LiBSe2 (Cm)

The starting structure is that of GeTe (R3m), with Te replaced by Se and Ge replaced by equal parts of Li and B in one ordered arrangement.

Method
Structure relaxed by PBEsol in the program GPAW. Also run on that structure: the hybrid PBE0 (PySCF). Relaxed separately: the machine-learned potential PET-OMat-S and AM05 (VASP).

Computing times, on virtual CPUs of a shared server
Method | k-points | One run
PBEsol (GPAW) | 9×9×5 | 1.8 min on 2 CPUs
AM05 (VASP) | 9×9×5 | not given
LAK (VASP) | 9×9×5 | not given
PBE0 (PySCF) | 5×5×3 | not given
PET-OMat-S | n/a | under 1 s on 1 CPU
One run is the wall time to compute the 4-atom cell from scratch, at fixed geometry with those k-points, plus any analysis of its bands, orbitals and charges, which differs between methods.

A machine-learned potential finds that this structure, once disturbed, distorts and gains at least 53 meV per atom. The PBE0 k-mesh misses a band edge, which was reached by a step of 0.41 eV along the PBEsol bands.

Properties
Band gap (eV): PBEsol gives 0.00, PBE0 gives 0.88, AM05 gives 0.15
Formation energy (eV/atom): PBEsol gives −0.364, PET-OMat-S gives −0.408, AM05 gives −0.374
Volume per atom (Å³): PBEsol gives 19.19, PET-OMat-S gives 22.30, AM05 gives 22.10
Highest TO phonon at Γ (cm⁻¹): PBEsol gives 813, PET-OMat-S gives 811

It has no band gap in PBEsol.

Stability
At 0 K, PBEsol in the program VASP finds no imaginary vibration at the zone centre, though PET-OMat-S finds it unstable against strain.

Structure
data_LiBSe2
_symmetry_space_group_name_H-M 'Cm'
_symmetry_Int_Tables_number 8
_cell_length_a 7.717
_cell_length_b 3.327
_cell_length_c 6.184
_cell_angle_alpha 90
_cell_angle_beta 104.81
_cell_angle_gamma 90
loop_
_atom_site_label
_atom_site_fract_x
_atom_site_fract_y
_atom_site_fract_z
Li1 0.4378 0 0.5339
B1 0.1678 0 0.0217
Se1 0.6599 0 0.2057
Se2 0.1716 0 0.7177

Li has 3 Se at 2.50 to 2.59 Å; B has 3 Se at 1.89 to 2.03 Å.